Relaxed structures from a DFT study of Ge on Mg's site in MgO (Fm-3m)

They can include metastable forms and reference structures, such as a clean host or a free molecule. Learned potentials proposed many of the starting structures, and made any amorphous part.

A periodic cell (GeMg38O39, charge +2), relaxed in r2SCAN:
78
Lattice="-6.306 4.204 6.306 -6.306 -6.306 4.204 6.306 4.204 6.306" pbc="T T T"
O 0.002 -0.001 1.932
O -2.092 -2.095 2.088
Mg -2.131 -0.002 2.127
Mg -4.172 -4.176 4.199
O -4.218 -2.11 4.201
Mg -2.104 -2.103 4.196
Mg -4.199 0.001 4.199
O -2.086 -0.002 4.193
Mg 0.002 0.001 4.248
O -4.211 2.108 4.208
Mg -2.101 2.101 4.199
O 0.001 2.081 4.193
Mg 2.104 2.101 4.199
Mg -6.305 -4.179 6.33
O -4.211 -4.215 6.292
O -6.305 -2.122 6.287
Mg -4.201 -2.107 6.302
O -2.086 -2.103 6.308
Mg -6.304 -0.049 6.305
O -4.217 0.005 6.3
Mg -2.103 -0.002 6.305
O 0.002 -0.017 6.32
Mg -4.172 2.071 6.301
O -2.108 2.113 6.303
Mg 0.001 2.101 6.304
O 2.11 2.113 6.303
O -6.305 2.263 6.303
O -4.369 4.201 6.301
Mg -2.053 4.202 6.302
Mg 2.051 4.202 6.302
O 4.367 4.201 6.301
O -8.414 -2.105 8.418
Mg -6.304 -2.105 8.404
O -4.195 -2.104 8.417
Mg -2.131 -2.104 8.374
Mg -8.408 -0.002 8.404
O -6.306 0.006 8.385
Mg -4.204 -0.001 8.404
O -2.094 -0.011 8.412
Mg 0 0.027 8.377
Mg -6.304 2.072 8.431
O -4.21 2.11 8.394
Mg -2.101 2.1 8.403
O 0.002 2.093 8.423
Mg 2.104 2.099 8.403
Mg -4.172 4.203 8.434
O -2.108 4.204 8.391
Mg 0.001 4.204 8.403
O 2.111 4.203 8.39
O -6.307 -2.103 10.506
Ge -0.002 -2.103 10.504
O 0.002 -0.166 10.504
O -8.414 -0.015 10.505
Mg -6.304 -0.001 10.504
O -4.194 -0.015 10.504
Mg -2.13 0.027 10.505
O -6.305 2.116 10.488
Mg -4.201 2.1 10.502
O -2.087 2.094 10.507
Mg 0.001 2.148 10.503
O -4.217 4.201 10.5
Mg -2.103 4.206 10.506
O 0.002 4.22 10.521
O -2.093 6.313 10.515
Mg 0.001 6.277 10.477
Mg -8.408 -0.002 12.609
O -6.305 0.017 12.615
Mg -4.202 -0.003 12.607
O -2.093 -0.012 12.598
Mg -6.305 2.097 12.56
O -4.217 2.101 12.614
Mg -2.103 2.096 12.608
Mg -4.2 4.202 12.612
O -2.086 4.208 12.606
Mg -2.132 6.275 12.608
Mg -4.171 2.099 14.68
O -4.212 4.193 14.719
O -6.304 2.098 14.872

A periodic cell (GeMg38O39), relaxed in r2SCAN:
78
Lattice="-6.306 4.204 6.306 -6.306 -6.306 4.204 6.306 4.204 6.306" pbc="T T T"
O -2.094 -2.092 2.103
Mg -2.113 0.007 2.124
O 0.006 0.006 2.231
Ge -6.303 -6.299 4.209
Mg -4.181 -4.183 4.208
O -4.189 -2.087 4.206
Mg -2.096 -2.09 4.208
Mg -4.197 0.008 4.216
O -2.104 0.01 4.221
Mg 0.006 0.014 4.25
O -4.201 2.113 4.214
Mg -2.094 2.108 4.214
O 0.005 2.12 4.22
Mg 2.104 2.108 4.214
Mg -6.301 -4.184 6.326
O -4.201 -4.203 6.307
O -6.3 -2.093 6.316
Mg -4.198 -2.098 6.305
O -2.105 -2.1 6.303
Mg -6.3 -0.032 6.319
O -4.189 -0.003 6.316
Mg -2.097 0 6.314
O 0.006 0.009 6.309
O -6.3 1.984 6.313
Mg -4.182 2.094 6.313
O -2.085 2.097 6.315
Mg 0.006 2.106 6.313
O 2.098 2.098 6.316
O -8.391 -2.1 8.403
Mg -6.3 -2.096 8.411
O -4.209 -2.099 8.404
Mg -2.115 -2.096 8.398
Mg -8.398 0.002 8.414
O -6.3 -0.004 8.425
Mg -4.202 0.003 8.414
O -2.094 0.002 8.419
Mg 0.006 0.021 8.4
Mg -6.3 2.094 8.427
O -4.2 2.113 8.41
Mg -2.092 2.112 8.413
O 0.006 2.118 8.402
Mg 2.105 2.112 8.415
Mg -4.181 4.211 8.428
O -2.085 4.213 8.425
Mg 0.007 4.211 8.417
O 2.098 4.213 8.425
O -10.378 -2.096 10.516
Mg -8.361 -2.096 10.516
O -6.3 -2.096 10.517
Mg -4.239 -2.095 10.516
O -2.221 -2.095 10.516
O -8.391 0.017 10.512
Mg -6.3 0.009 10.515
O -4.209 0.017 10.512
Mg -2.114 0.023 10.514
O 0.006 0.129 10.515
O -6.299 2.105 10.519
Mg -4.197 2.115 10.514
O -2.104 2.119 10.511
Mg 0.007 2.147 10.509
O -4.189 4.214 10.525
Mg -2.097 4.213 10.522
O 0.006 4.208 10.512
O -2.093 6.319 10.521
Mg 0.006 6.298 10.502
Mg -8.399 0.005 12.614
O -6.3 -0.004 12.609
Mg -4.202 0.006 12.614
O -2.094 0.002 12.614
Mg -6.3 2.101 12.579
O -4.19 2.104 12.609
Mg -2.097 2.106 12.612
Mg -4.197 4.204 12.62
O -2.105 4.201 12.623
Mg -2.112 6.296 12.62
O -6.301 2.109 14.597
Mg -4.181 2.107 14.706
O -4.2 4.206 14.725

A periodic cell (GeMg38O39, charge +1, atomic moments summing to 0.9 μB), relaxed in r2SCAN:
78
Lattice="-6.306 4.204 6.306 -6.306 -6.306 4.204 6.306 4.204 6.306" pbc="T T T"
O -2.095 -2.098 2.091
Mg -2.128 -0.002 2.123
O 0.001 -0.002 2.099
Mg -4.176 -4.181 4.199
O -4.207 -2.102 4.198
Mg -2.103 -2.101 4.199
Mg -4.202 -0.001 4.202
O -2.098 -0.001 4.201
Mg 0.001 0.002 4.231
O -4.209 2.106 4.206
Mg -2.1 2.1 4.202
O 0.001 2.096 4.201
Mg 2.102 2.1 4.201
Mg -6.305 -4.182 6.327
O -4.208 -4.212 6.296
O -6.305 -2.11 6.297
Mg -4.202 -2.104 6.299
O -2.098 -2.105 6.3
Mg -6.305 -0.034 6.305
O -4.206 -0.003 6.303
Mg -2.102 -0.005 6.303
O 0.001 -0.007 6.307
O -6.305 2.097 6.302
Mg -4.176 2.075 6.302
O -2.099 2.102 6.304
Mg 0.001 2.101 6.302
O 2.101 2.102 6.304
O -8.405 -2.106 8.405
Mg -6.305 -2.104 8.404
O -4.205 -2.106 8.405
Mg -2.127 -2.104 8.378
Mg -8.406 -0.004 8.404
O -6.305 -0.003 8.399
Mg -4.205 -0.004 8.404
O -2.096 -0.008 8.41
Mg 0.001 0.024 8.38
Mg -6.305 2.075 8.427
O -4.208 2.106 8.398
Mg -2.099 2.102 8.403
O 0.001 2.102 8.408
Mg 2.102 2.102 8.403
Mg -4.176 4.203 8.429
O -2.099 4.204 8.402
Mg 0.001 4.202 8.403
O 2.101 4.204 8.402
O -10.507 -2.104 10.506
Mg -8.374 -2.104 10.506
O -6.305 -2.104 10.506
Mg -4.236 -2.104 10.506
O -2.103 -2.104 10.506
O -8.404 -0.004 10.503
Mg -6.304 -0.002 10.505
O -4.205 -0.004 10.503
Mg -2.127 0.024 10.505
O 0.001 0.001 10.505
O -6.305 2.105 10.5
Mg -4.202 2.103 10.505
O -2.098 2.102 10.504
Mg 0.001 2.132 10.502
O -4.206 4.203 10.507
Mg -2.102 4.203 10.508
O 0.001 4.208 10.51
O -2.096 6.31 10.512
Mg 0.001 6.281 10.48
Mg -8.406 -0.002 12.606
O -6.305 0.002 12.606
Mg -4.204 -0.002 12.606
O -2.096 -0.008 12.602
Mg -6.305 2.096 12.576
O -4.206 2.099 12.606
Mg -2.102 2.099 12.605
Mg -4.202 4.2 12.609
O -2.098 4.2 12.609
Mg -2.128 6.279 12.608
O -6.305 2.101 14.708
Mg -4.176 2.1 14.684
O -4.209 4.196 14.716
Ge -6.305 2.1 16.812

A periodic cell (GeMg79O80, charge +2), relaxed in r2SCAN:
160
Lattice="-4.204 8.408 8.408 -8.408 8.408 -4.204 -4.204 -8.408 8.408" pbc="T T T"
O -8.407 8.408 -2.262
O -4.204 4.204 -2.102
Mg -8.409 6.274 -2.071
O -6.319 6.317 -2.115
Ge -0.001 0 -0.001
O -4.193 2.084 0.001
Mg -2.133 2.134 -0.001
Mg -8.409 4.199 0.005
O -6.309 4.204 -0.003
Mg -4.209 4.209 -0.001
Mg -10.511 6.302 0.005
O -8.407 6.324 -0.011
Mg -6.302 6.301 0.004
O -10.488 8.408 -0.011
Mg -10.511 10.513 0.005
Mg -8.408 8.408 0.064
Mg -6.306 0 2.102
O -4.189 0 2.082
Mg -2.131 0 2.134
O -10.523 2.091 2.114
Mg -8.404 2.106 2.098
O -6.306 2.099 2.102
Mg -4.209 2.106 2.106
O -2.089 2.091 2.089
Mg -10.507 4.21 2.1
O -8.411 4.204 2.105
Mg -6.306 4.204 2.102
O -4.201 4.204 2.099
O -10.508 6.306 2.103
Mg -8.408 6.303 2.111
O -6.306 6.308 2.102
Mg -10.51 8.408 2.113
O -8.403 8.408 2.116
Mg -6.306 8.408 2.102
O -10.508 10.51 2.102
Mg -8.408 10.512 2.111
Mg -10.507 12.606 2.1
O -2.102 -4.204 4.204
Mg -6.297 -2.105 4.204
O -4.196 -2.102 4.202
O -10.671 0 4.203
Mg -8.344 0 4.204
O -6.292 0 4.199
Mg -4.202 0 4.209
Mg -10.479 2.134 4.204
O -8.419 2.084 4.203
Mg -6.297 2.104 4.204
O -4.196 2.101 4.202
O -10.528 4.193 4.205
Mg -8.403 4.209 4.204
O -6.303 4.204 4.207
Mg -4.204 4.199 4.199
O -2.102 4.204 4.204
Mg -10.509 6.314 4.206
O -8.406 6.307 4.212
Mg -6.31 6.301 4.2
O -4.205 6.324 4.215
O -10.506 8.408 4.212
Mg -8.413 8.408 4.206
O -6.286 8.408 4.219
Mg -10.508 10.502 4.206
O -8.406 10.509 4.212
O -10.528 12.623 4.205
Mg -6.308 -4.198 6.302
O -4.203 -4.216 6.324
Mg -8.403 -2.106 6.307
O -6.305 -2.102 6.304
Mg -4.202 -2.094 6.304
Mg -10.478 0 6.335
O -8.419 0 6.283
Mg -6.295 0 6.306
O -4.196 0 6.302
Mg -12.613 2.134 6.337
O -10.523 2.091 6.293
Mg -8.403 2.105 6.307
O -6.305 2.102 6.304
Mg -4.202 2.094 6.304
O -12.614 4.193 6.288
Mg -10.508 4.21 6.309
O -8.408 4.204 6.306
Mg -6.308 4.198 6.302
O -4.203 4.215 6.324
Mg -12.614 6.314 6.307
O -10.511 6.306 6.308
Mg -8.414 6.302 6.305
O -6.294 6.317 6.319
Mg -4.204 6.274 6.275
O -12.62 8.408 6.31
Mg -10.521 8.408 6.306
O -8.397 8.408 6.328
Mg -6.338 8.408 6.277
Mg -12.614 10.502 6.307
O -10.511 10.51 6.308
Mg -8.414 10.513 6.305
O -12.613 12.623 6.288
Mg -10.508 12.606 6.31
O -4.204 -6.465 8.408
O -6.288 -4.216 8.407
Mg -4.204 -4.139 8.408
O -8.41 -2.101 8.4
Mg -6.308 -2.095 8.406
O -4.204 -2.091 8.408
O -10.53 0 8.393
Mg -8.403 0 8.405
O -6.31 0 8.4
Mg -4.204 0 8.408
O -12.611 2.084 8.397
Mg -10.506 2.106 8.412
O -8.41 2.101 8.4
Mg -6.308 2.094 8.406
O -4.204 2.091 8.408
Mg -4.204 4.139 8.408
Mg -12.613 4.209 8.413
O -10.513 4.203 8.405
Mg -8.413 4.199 8.407
O -6.288 4.215 8.407
O -12.62 6.307 8.41
Mg -10.519 6.303 8.408
O -8.397 6.324 8.409
Mg -6.337 6.274 8.407
O -4.204 6.465 8.408
Mg -12.615 8.408 8.403
O -10.525 8.408 8.412
Mg -8.473 8.408 8.408
O -6.147 8.408 8.409
O -12.62 10.509 8.41
Mg -10.519 10.512 8.408
Mg -6.31 -4.198 10.512
Mg -8.408 -2.105 10.501
O -6.308 -2.102 10.509
O -8.413 0 10.495
Mg -6.306 0 10.499
O -10.51 2.099 10.51
Mg -8.408 2.104 10.501
O -6.308 2.102 10.509
O -12.615 4.204 10.513
Mg -10.51 4.204 10.51
O -8.405 4.204 10.507
Mg -6.31 4.198 10.512
O -14.727 6.317 10.523
Mg -12.608 6.301 10.506
O -10.51 6.308 10.51
Mg -8.412 6.301 10.514
O -6.294 6.317 10.497
Mg -14.685 8.408 10.478
O -12.627 8.408 10.53
Mg -8.408 0 12.548
Mg -6.305 -2.106 12.607
O -6.329 0 12.623
Mg -10.514 2.106 12.608
O -8.409 2.084 12.623
Mg -6.305 2.105 12.607
Mg -12.607 4.199 12.612
O -10.507 4.203 12.615
Mg -8.408 4.209 12.607
Mg -14.683 6.274 12.612
O -12.623 6.324 12.611
O -10.498 2.091 14.727
Mg -8.408 2.134 14.683
O -8.409 0 14.873

A periodic cell (GeMg79O80), relaxed in r2SCAN:
160
Lattice="-4.204 8.408 8.408 -8.408 8.408 -4.204 -4.204 -8.408 8.408" pbc="T T T"
O -4.204 4.204 -2.102
Mg -8.41 6.286 -2.084
O -6.311 6.309 -2.105
O -8.409 8.408 -1.968
Ge -0.001 0.001 0
O -4.219 2.113 -0.001
Mg -2.122 2.123 -0.001
Mg -8.41 4.199 0.006
O -6.309 4.207 -0.001
Mg -4.211 4.209 -0.002
Mg -10.51 6.306 0.004
O -8.41 6.295 0.015
Mg -6.309 6.307 0.004
Mg -8.41 8.408 0.045
Mg -10.51 10.51 0.004
Mg -6.306 0 2.102
O -4.218 0 2.111
Mg -2.121 0 2.121
O -10.513 2.099 2.107
Mg -8.404 2.101 2.105
O -6.306 2.103 2.102
Mg -4.208 2.102 2.099
O -2.099 2.099 2.097
Mg -10.511 4.209 2.104
O -8.409 4.201 2.105
Mg -6.306 4.204 2.102
O -4.204 4.201 2.099
O -10.51 6.309 2.105
Mg -8.408 6.3 2.107
O -6.306 6.305 2.102
Mg -10.517 8.408 2.106
O -8.412 8.408 2.11
Mg -6.306 8.408 2.102
O -10.511 10.507 2.104
Mg -8.409 10.516 2.107
Mg -10.511 12.607 2.104
O -2.102 -4.204 4.204
Mg -6.301 -2.108 4.204
O -4.203 -2.101 4.201
O -10.376 0 4.204
Mg -8.363 0 4.206
O -6.298 0 4.207
Mg -4.206 0 4.207
O -2.113 0 4.219
Mg -10.491 2.122 4.205
O -8.393 2.113 4.205
Mg -6.301 2.108 4.204
O -4.203 2.101 4.201
O -10.499 4.22 4.205
Mg -8.402 4.209 4.206
O -6.303 4.207 4.204
Mg -4.203 4.2 4.198
O -2.102 4.204 4.204
Mg -10.505 6.311 4.205
O -8.405 6.307 4.205
Mg -6.303 6.307 4.2
O -4.203 6.295 4.189
O -10.512 8.408 4.202
Mg -8.411 8.408 4.202
O -6.316 8.408 4.19
Mg -10.505 10.505 4.205
O -8.405 10.509 4.205
O -10.499 12.596 4.205
Mg -6.305 -4.198 6.306
O -4.203 -4.188 6.295
Mg -8.405 -2.102 6.305
O -6.304 -2.099 6.306
Mg -4.203 -2.097 6.301
Mg -10.492 0 6.324
O -8.394 0 6.316
Mg -6.302 0 6.312
O -4.207 0 6.308
Mg -12.614 2.122 6.325
O -10.515 2.099 6.303
Mg -8.405 2.102 6.305
O -6.304 2.1 6.306
Mg -4.204 2.097 6.301
O -12.614 4.22 6.317
Mg -10.512 4.209 6.305
O -8.408 4.204 6.306
Mg -6.304 4.199 6.307
O -4.203 4.188 6.295
Mg -12.613 6.311 6.311
O -10.513 6.309 6.306
Mg -8.412 6.306 6.307
O -6.301 6.309 6.309
Mg -4.203 6.286 6.288
O -12.61 8.408 6.304
Mg -10.514 8.408 6.3
O -8.423 8.408 6.296
Mg -6.325 8.408 6.287
Mg -12.613 10.505 6.311
O -10.513 10.507 6.306
Mg -8.412 10.51 6.306
O -12.613 12.596 6.317
Mg -10.512 12.607 6.305
O -4.205 -6.174 8.408
O -6.318 -4.188 8.407
Mg -4.204 -4.159 8.408
O -8.412 -2.101 8.407
Mg -6.311 -2.097 8.407
O -4.204 -2.093 8.408
O -10.501 0 8.422
Mg -8.405 0 8.41
O -6.305 0 8.41
Mg -4.204 0 8.408
O -12.614 2.113 8.423
Mg -10.513 2.101 8.412
O -8.412 2.101 8.407
Mg -6.311 2.097 8.407
O -4.204 2.093 8.408
Mg -12.614 4.209 8.414
O -10.513 4.201 8.407
Mg -8.415 4.199 8.406
O -6.318 4.188 8.407
Mg -4.204 4.159 8.408
O -4.205 6.173 8.408
O -12.614 6.307 8.411
Mg -10.516 6.3 8.408
O -8.423 6.295 8.407
Mg -6.325 6.285 8.407
O -14.704 8.408 8.394
Mg -12.61 8.408 8.405
O -10.518 8.408 8.405
Mg -8.453 8.408 8.406
O -6.439 8.409 8.408
O -12.614 10.509 8.411
Mg -10.516 10.516 8.408
Mg -6.306 -4.199 10.508
Mg -8.408 -2.108 10.505
O -6.306 -2.099 10.508
O -8.405 0 10.502
Mg -6.3 0 10.506
O -10.51 2.103 10.51
Mg -8.408 2.108 10.505
O -6.306 2.099 10.507
O -12.613 4.207 10.513
Mg -10.51 4.204 10.51
O -8.408 4.207 10.507
Mg -6.306 4.199 10.508
O -14.718 6.309 10.515
Mg -12.608 6.307 10.513
O -10.51 6.305 10.51
Mg -8.412 6.307 10.507
O -6.303 6.309 10.505
Mg -14.695 8.408 10.492
O -12.598 8.408 10.501
Mg -6.307 -2.101 12.609
Mg -8.407 0 12.567
Mg -10.508 2.101 12.608
O -8.407 2.113 12.597
Mg -6.307 2.102 12.608
Mg -12.606 4.199 12.614
O -10.507 4.201 12.612
Mg -8.407 4.209 12.606
Mg -14.696 6.286 12.613
O -12.597 6.295 12.613
O -8.408 0 14.581
O -10.506 2.1 14.717
Mg -8.407 2.122 14.695

A periodic cell (GeMg79O80, charge +1, atomic moments summing to 0.9 μB), relaxed in r2SCAN:
160
Lattice="-4.204 8.408 8.408 -8.408 8.408 -4.204 -4.204 -8.408 8.408" pbc="T T T"
O -4.204 4.204 -2.102
Mg -8.409 6.277 -2.074
O -6.314 6.313 -2.109
O -8.408 8.408 -2.102
Ge 0 0 0
O -4.205 2.099 0
Mg -2.13 2.131 -0.001
Mg -8.408 4.199 0.005
O -6.308 4.205 -0.001
Mg -4.21 4.209 0
O -8.408 6.309 0.001
Mg -6.304 6.303 0.005
O -10.506 8.408 0
Mg -8.409 8.408 0.037
Mg -6.306 0 2.102
O -4.203 0 2.097
Mg -2.13 0 2.13
O -10.517 2.095 2.11
Mg -8.403 2.105 2.1
O -6.306 2.102 2.102
Mg -4.21 2.105 2.104
O -2.095 2.095 2.094
Mg -10.508 4.21 2.101
O -8.409 4.203 2.104
Mg -6.306 4.204 2.102
O -4.203 4.203 2.1
O -10.51 6.306 2.103
Mg -8.408 6.304 2.107
O -6.306 6.306 2.102
Mg -10.513 8.408 2.107
O -8.407 8.408 2.108
Mg -6.306 8.408 2.102
O -10.51 10.509 2.103
Mg -8.408 10.512 2.107
Mg -10.508 12.606 2.101
O -2.102 -4.204 4.204
Mg -6.301 -2.104 4.204
O -4.201 -2.101 4.202
Mg -2.104 -2.104 4.209
O -10.51 0 4.204
Mg -8.371 0 4.205
O -6.3 0 4.203
Mg -4.207 0 4.208
Mg -10.482 2.13 4.204
O -8.407 2.099 4.204
Mg -6.301 2.104 4.204
O -4.201 2.101 4.202
Mg -2.104 2.104 4.209
O -10.513 4.205 4.205
Mg -8.403 4.209 4.204
O -6.304 4.205 4.205
Mg -4.204 4.199 4.199
O -2.102 4.204 4.204
Mg -10.508 6.311 4.205
O -8.406 6.307 4.207
Mg -6.308 6.303 4.199
O -4.204 6.309 4.203
O -10.509 8.408 4.206
Mg -8.412 8.408 4.201
O -6.301 8.408 4.205
Mg -10.508 10.505 4.204
O -8.406 10.509 4.207
O -10.513 12.611 4.205
Mg -6.307 -4.198 6.303
O -4.203 -4.203 6.309
Mg -8.403 -2.104 6.308
O -6.305 -2.102 6.305
Mg -4.204 -2.097 6.304
Mg -10.482 0 6.334
O -8.408 0 6.302
Mg -6.301 0 6.309
O -4.202 0 6.305
Mg -12.613 2.13 6.334
O -10.518 2.095 6.299
Mg -8.403 2.104 6.308
O -6.305 2.101 6.305
Mg -4.204 2.097 6.304
O -12.613 4.205 6.303
Mg -10.509 4.21 6.308
O -8.408 4.204 6.306
Mg -6.307 4.198 6.303
O -4.203 4.203 6.309
Mg -12.613 6.311 6.308
O -10.511 6.307 6.306
Mg -8.413 6.304 6.304
O -6.298 6.313 6.313
Mg -4.203 6.278 6.278
O -12.614 8.408 6.307
Mg -10.515 8.408 6.303
O -8.408 8.408 6.31
Mg -6.334 8.408 6.278
Mg -12.613 10.505 6.308
O -10.511 10.51 6.306
Mg -8.413 10.512 6.304
O -12.613 12.611 6.303
Mg -10.509 12.606 6.309
O -4.204 -6.305 8.408
O -6.303 -4.203 8.407
Mg -4.204 -4.165 8.408
O -8.41 -2.101 8.405
Mg -6.308 -2.097 8.408
O -4.204 -2.096 8.408
O -10.515 0 8.407
Mg -8.403 0 8.411
O -6.307 0 8.406
Mg -4.204 0 8.408
O -12.612 2.099 8.409
Mg -10.508 2.105 8.413
O -8.41 2.101 8.405
Mg -6.308 2.097 8.408
O -4.204 2.096 8.408
Mg -12.612 4.209 8.414
O -10.512 4.203 8.407
Mg -8.414 4.199 8.408
O -6.303 4.203 8.407
Mg -4.204 4.165 8.408
O -12.615 6.307 8.41
Mg -10.515 6.304 8.408
O -8.409 6.309 8.408
Mg -6.334 6.278 8.408
O -4.204 6.305 8.408
Mg -12.609 8.408 8.404
O -10.516 8.408 8.409
Mg -8.445 8.408 8.407
O -6.306 8.408 8.408
O -12.615 10.509 8.41
Mg -10.515 10.512 8.408
Mg -6.309 -4.198 10.511
Mg -8.408 -2.104 10.505
O -6.307 -2.101 10.509
O -8.409 0 10.504
Mg -6.303 0 10.505
O -10.51 2.102 10.51
Mg -8.408 2.104 10.505
O -6.306 2.102 10.509
O -12.613 4.205 10.512
Mg -10.51 4.204 10.51
O -8.407 4.205 10.508
Mg -6.309 4.198 10.511
O -14.721 6.313 10.518
Mg -12.607 6.303 10.508
O -10.51 6.306 10.51
Mg -8.413 6.303 10.512
O -6.299 6.313 10.502
Mg -14.686 8.408 10.482
O -12.613 8.408 10.515
Mg -6.304 -2.104 12.607
Mg -8.407 0 12.575
O -6.31 0 12.612
Mg -10.512 2.105 12.607
O -8.408 2.099 12.611
Mg -6.304 2.104 12.607
Mg -12.606 4.199 12.612
O -10.508 4.203 12.613
Mg -8.408 4.209 12.607
Mg -14.686 6.277 12.613
O -12.611 6.309 12.612
O -8.408 0 14.714
O -10.502 2.095 14.721
Mg -8.408 2.131 14.686

A periodic cell (GeMg38O39, charge +2), relaxed in HSE06:
78
Lattice="-6.306 4.204 6.306 -6.306 -6.306 4.204 6.306 4.204 6.306" pbc="T T T"
O 0 -0.003 1.928
O -2.096 -2.096 2.091
Mg -2.128 -0.001 2.124
Mg -4.177 -4.179 4.2
O -4.22 -2.111 4.201
Mg -2.105 -2.105 4.196
Mg -4.2 0.003 4.2
O -2.086 -0.005 4.193
O -4.209 2.108 4.207
Mg -2.102 2.098 4.2
O 0.001 2.079 4.194
Mg 2.104 2.098 4.2
Mg 0 0 4.252
Mg -6.304 -4.186 6.33
O -4.209 -4.214 6.295
O -6.305 -2.125 6.287
Mg -4.199 -2.108 6.302
O -2.085 -2.102 6.309
Mg -6.306 -0.052 6.302
O -4.221 0.005 6.3
Mg -2.106 -0.001 6.306
O 0 -0.017 6.324
Mg -4.176 2.074 6.303
O -2.108 2.115 6.304
Mg 0.001 2.099 6.306
O 2.111 2.116 6.304
O -6.305 2.271 6.299
Ge -6.298 4.2 6.305
O 0.005 4.201 6.301
O -8.416 -2.106 8.417
Mg -6.306 -2.109 8.404
O -4.197 -2.107 8.418
Mg -2.131 -2.104 8.377
Mg -8.406 -0.002 8.402
O -6.302 0.002 8.381
Mg -4.199 -0.003 8.403
O -2.092 -0.009 8.412
Mg 0.003 0.028 8.383
Mg -6.306 2.072 8.423
O -4.211 2.106 8.398
Mg -2.104 2.1 8.405
O 0 2.097 8.425
Mg 2.103 2.101 8.404
Mg -4.176 4.201 8.429
O -2.109 4.204 8.388
Mg 0.001 4.208 8.403
O 2.111 4.205 8.389
O -10.675 -2.104 10.505
Mg -8.353 -2.104 10.505
Mg -4.249 -2.103 10.505
O -1.923 -2.103 10.505
O -0.001 -0.175 10.506
O -8.417 -0.017 10.503
Mg -6.307 -0.003 10.5
O -4.198 -0.016 10.505
Mg -2.131 0.025 10.506
O -6.304 2.114 10.484
Mg -4.198 2.1 10.503
O -2.084 2.093 10.508
Mg 0.001 2.152 10.503
O -4.221 4.199 10.497
Mg -2.107 4.205 10.505
O 0 4.224 10.519
O -2.094 6.311 10.512
Mg 0.002 6.284 10.476
Mg -8.408 -0.001 12.606
O -6.304 0.02 12.612
Mg -4.201 0 12.609
O -2.094 -0.008 12.601
Mg -6.305 2.098 12.558
O -4.22 2.103 12.615
Mg -2.105 2.098 12.607
Mg -4.2 4.203 12.61
O -2.086 4.21 12.605
Mg -2.128 6.278 12.607
Mg -4.177 2.1 14.684
O -4.208 4.196 14.716
O -6.307 2.103 14.884

A periodic cell (GeMg38O39, charge +1, net moment 1 μB), relaxed in HSE06:
78
Lattice="-6.306 4.204 6.306 -6.306 -6.306 4.204 6.306 4.204 6.306" pbc="T T T"
O -2.097 -2.097 2.092
Mg -2.128 -0.001 2.124
O 0.001 0 2.08
Mg -4.177 -4.179 4.198
O -4.204 -2.103 4.198
Mg -2.1 -2.101 4.2
Mg -4.203 -0.002 4.202
O -2.099 0 4.2
Mg 0.001 0.002 4.223
O -4.208 2.106 4.206
Mg -2.099 2.101 4.201
O 0.001 2.097 4.199
Mg 2.101 2.101 4.201
Mg -6.305 -4.178 6.326
O -4.207 -4.212 6.295
O -6.305 -2.104 6.297
Mg -4.203 -2.104 6.299
O -2.099 -2.105 6.301
Mg -6.305 -0.025 6.306
O -4.205 -0.003 6.303
Mg -2.101 -0.005 6.301
O 0.001 -0.007 6.303
O -6.305 2.117 6.304
Mg -4.176 2.074 6.303
O -2.1 2.102 6.303
Mg 0.001 2.101 6.299
O 2.102 2.102 6.303
O -8.407 -2.105 8.405
Mg -6.306 -2.102 8.405
O -4.204 -2.105 8.405
Mg -2.129 -2.105 8.377
Mg -8.404 -0.003 8.404
O -6.304 -0.001 8.401
Mg -4.204 -0.003 8.404
O -2.095 -0.009 8.409
Mg 0.002 0.023 8.376
Mg -6.306 2.075 8.431
O -4.208 2.107 8.398
Mg -2.1 2.101 8.403
O 0 2.1 8.406
Mg 2.1 2.101 8.403
Mg -4.176 4.203 8.43
O -2.1 4.204 8.402
Mg 0.001 4.201 8.402
O 2.102 4.204 8.402
O -10.524 -2.104 10.506
Mg -8.379 -2.104 10.506
O -6.305 -2.104 10.506
Mg -4.231 -2.104 10.506
O -2.086 -2.104 10.506
O -8.407 -0.003 10.504
Mg -6.306 -0.003 10.507
O -4.205 -0.003 10.504
Mg -2.129 0.025 10.504
O 0 -0.019 10.503
O -6.304 2.105 10.505
Mg -4.202 2.103 10.505
O -2.098 2.101 10.504
Mg 0.002 2.123 10.501
O -4.205 4.204 10.506
Mg -2.101 4.202 10.508
O 0.001 4.202 10.51
O -2.096 6.31 10.512
Mg 0.001 6.276 10.481
Mg -8.405 -0.003 12.606
O -6.305 0.001 12.608
Mg -4.205 -0.003 12.606
O -2.096 -0.008 12.601
Mg -6.305 2.096 12.584
O -4.204 2.099 12.607
Mg -2.1 2.1 12.605
Mg -4.203 4.199 12.607
O -2.099 4.201 12.609
Mg -2.128 6.278 12.609
O -6.305 2.098 14.727
Mg -4.176 2.099 14.683
O -4.207 4.195 14.715
Ge -6.305 2.1 16.812
